Relaxed structures: LuYAl2O6

In LuYAl2O6, every Al atom was replaced by Sc, Ti or Ga. Each began in the structure of LuYAl2O6, and the atoms and the lattice relaxed within its symmetry.

LuYSc2O6 (P4/mmm), unstable to distortion according to a learned potential, relaxed in PBE (Quantum ESPRESSO):
{"group": "P4/mmm", "cell": {"a": 5.649, "c": 3.994}, "sites": [["Lu", "1d", 0.5, 0.5, 0.5], ["O", "2e", 0, 0.5, 0.5], ["O", "4j", 0.2512, 0.2512, 0], ["Sc", "2f", 0, 0.5, 0], ["Y", "1b", 0, 0, 0.5]]}

LuYTi2O6 (P4/mmm), unstable to distortion according to a learned potential, relaxed in PBE (Quantum ESPRESSO):
{"group": "P4/mmm", "cell": {"a": 5.47, "c": 3.866}, "sites": [["Lu", "1d", 0.5, 0.5, 0.5], ["O", "2e", 0, 0.5, 0.5], ["O", "4j", 0.2527, 0.2527, 0], ["Ti", "2f", 0, 0.5, 0], ["Y", "1b", 0, 0, 0.5]]}

LuYTi2O6 (P4/mmm), held on the lattice of LuYAl2O6, relaxed in PBE (Quantum ESPRESSO):
{"group": "P4/mmm", "cell": {"a": 5.218, "c": 3.688}, "sites": [["Lu", "1d", 0.5, 0.5, 0.5], ["O", "2e", 0, 0.5, 0.5], ["O", "4j", 0.2531, 0.2531, 0], ["Ti", "2f", 0, 0.5, 0], ["Y", "1b", 0, 0, 0.5]]}
